Crystal record: V4GaC3 (P63/mmc)

The starting structure is a calculated one, made by putting other elements into a structure from the Materials Project or the Crystallography Open Database and relaxing it with the learned potential PET-OMat.

How was it computed?
The geometry is from r2SCAN (our DFT code, 500 eV cutoff) under symmetry constraints. Values from PBEsol (our DFT code), the machine-learned potential SevenNet-l3i5 and the hybrid HSE06 (our DFT code) follow a separate relaxation.

Computing times, on virtual CPUs of a shared Intel Xeon server
Method | k-points | One run
r2SCAN (our DFT code) | 13×13×2 | 1.7 min on 1 CPU
r2SCAN (GPAW) | 13×13×2 | not given
PBEsol (our DFT code) | 13×13×2 | 82 s on 1 CPU
TM (VASP) | 13×13×2 | not given
r2SCAN+D3(BJ) (our DFT code) | 13×13×2 | 76 s on 1 CPU
HSE06 (our DFT code) | 12×12×2 | 77 s on 8 CPUs
SevenNet-l3i5 | n/a | 1.5 s on 1 CPU
One run is the wall time to compute the 16-atom cell from scratch, at fixed geometry with those k-points, plus any analysis of its bands, orbitals and charges, which differs between methods.

The formation energy's elemental references include diamond-cubic C. HSE06 tends to make a metal's bands too wide and its moments too large, so a GGA is often nearer to measurement. The density of states is a broadened average over interpolated bands, and can be 20% or more from the value at the Fermi level itself. The k-mesh alone can make changes of about 3% in the density of states, so its trend here is hardly resolved.

Where are the atoms?
data_V4GaC3
_symmetry_space_group_name_H-M 'P63/mmc'
_symmetry_Int_Tables_number 194
_cell_length_a 2.916
_cell_length_b 2.916
_cell_length_c 22.45
_cell_angle_alpha 90
_cell_angle_beta 90
_cell_angle_gamma 120
loop_
_atom_site_label
_atom_site_fract_x
_atom_site_fract_y
_atom_site_fract_z
C1 0 0 0
C2 0.6667 0.3333 0.1088
V1 0 0 0.1557
V2 0.3333 0.6667 0.0549
Ga1 0.3333 0.6667 0.25

What does the calculation predict?
Method | Formation energy (eV/atom) | Bulk modulus (GPa) | Density of states within 0.4 eV of E_F (states/eV per atom) | Shear modulus (GPa)
r2SCAN | −0.648 | n/a | 0.41 | n/a
PBEsol | −0.611 | 241 | 0.40 | 177
SevenNet-l3i5 | −0.554 | 233 | n/a | 81
HSE06 | −0.663 | n/a | 0.28 | n/a

The tight-binding model GFN1-xTB has no result, as it failed a test of convergence.

What is known of its stability?
At 0 K, PBEsol finds no imaginary vibration at the zone centre.